Relaxed structures from a DFT study of InGaZnO4 (R3m) with Si on 6.25% of the Ga sites (7.7×10²⁰ cm⁻³); crystal with Ga and Zn in separate layers, periodic array of neutral dopants, at the undoped r2SCAN lattice

They can include metastable forms, forms that only their symmetry keeps from distorting, and reference structures, such as a clean host or a free molecule. Many lattices were held, and may come from another functional.

A doped cell (15 Ga, 16 In, 64 O, 1 Si and 16 Zn atoms), relaxed in r2SCAN on the undoped crystal's lattice:
112
Lattice="-6.6213 3.8228 8.5883 6.6213 3.8228 8.5883 0 7.6456 -8.5883" pbc="T T T"
O -0.172 7.546 -6.055
O -1.655 6.69 -4.231
O -0.025 3.835 -4.127
O 1.632 6.705 -4.127
O -3.312 9.53 -4.127
O 0.002 9.53 -4.127
O 3.305 9.554 -4.117
In 0 7.646 -3.035
O -0.016 5.743 -1.996
O -1.655 8.583 -1.996
O 1.658 8.603 -1.972
Zn 1.648 2.862 -0.007
Zn -0.002 5.735 -0.014
Zn 3.311 5.744 -0.007
Zn -1.655 8.599 -0.014
Zn 1.662 8.605 -0.003
Zn 4.966 8.631 -0.025
Zn -3.319 11.464 -0.007
Zn 0.008 11.464 -0.007
Zn 3.336 11.454 -0.025
Zn 6.596 11.454 -0.025
O -1.655 4.773 0.549
O 1.654 4.779 0.549
O -3.316 7.649 0.548
O 0.005 7.649 0.548
O -1.655 10.512 0.549
O -0.004 1.872 0.579
O 3.343 7.669 0.579
O -5.002 10.529 0.579
O 1.692 10.529 0.579
O 4.966 10.513 0.72
Ga -0.021 1.902 2.528
O -1.655 2.874 2.508
O 1.643 2.858 2.502
Ga -1.655 4.785 2.527
Ga 1.657 4.778 2.523
O -3.31 5.734 2.508
O 0 5.734 2.508
O 3.312 5.75 2.502
Ga -3.305 7.642 2.527
Ga -0.006 7.642 2.527
Ga 3.309 7.669 2.528
O -4.96 8.598 2.508
O -1.655 8.601 2.508
O 1.65 8.598 2.508
O 4.966 8.8 2.533
Ga -4.985 10.499 2.528
Ga -1.655 10.514 2.523
Ga 1.674 10.499 2.528
O 3.483 11.369 2.533
O -3.325 11.462 2.502
O 0.014 11.462 2.502
Si 4.966 10.513 2.555
O -4.972 4.775 4.479
O -1.655 4.773 4.484
O 1.661 4.775 4.479
O 4.966 4.785 4.471
O -3.315 7.648 4.484
O 0.005 7.648 4.484
O 3.335 7.658 4.461
O -1.655 10.52 4.479
O 1.678 10.528 4.461
O 0.006 13.377 4.471
In -1.655 2.865 5.548
In 1.659 2.864 5.547
In 3.315 5.732 5.547
In -4.968 8.603 5.548
In 1.657 8.603 5.548
In -3.311 11.474 5.547
In 0 11.474 5.547
In -3.313 5.733 5.556
In 0.002 5.733 5.556
In -1.655 8.604 5.556
In 4.966 8.601 5.553
In 3.311 11.468 5.553
O -3.317 3.807 6.608
O 0.006 3.807 6.608
O 3.328 3.813 6.614
O -4.982 6.693 6.608
O -1.655 6.69 6.608
O 1.672 6.693 6.608
O 4.966 6.687 6.616
O -3.321 9.57 6.608
O 0.011 9.57 6.608
O 3.326 9.566 6.593
O -1.655 12.444 6.614
O 1.653 12.426 6.616
Zn -1.655 6.69 8.576
Zn 1.663 6.685 8.582
Zn 4.966 6.682 8.585
Zn -0.001 9.566 8.582
Zn 3.313 9.558 8.575
Zn 1.649 12.428 8.585
O -3.314 5.732 9.134
O 0.004 5.732 9.134
O -1.655 8.605 9.134
O 1.656 8.602 9.137
O 3.315 5.695 9.167
O -0.032 11.492 9.167
Ga -3.314 5.732 11.104
Ga 0.004 5.732 11.104
Ga 3.332 5.725 11.117
O -1.655 6.69 11.093
O 1.668 6.681 11.09
Ga -1.655 8.605 11.104
Ga 1.654 8.601 11.111
O -0.002 9.573 11.09
Ga 0.002 11.491 11.117
In -1.655 6.69 14.105
In 1.651 6.687 14.136
In -0.005 9.555 14.136
O -0.017 7.636 15.202
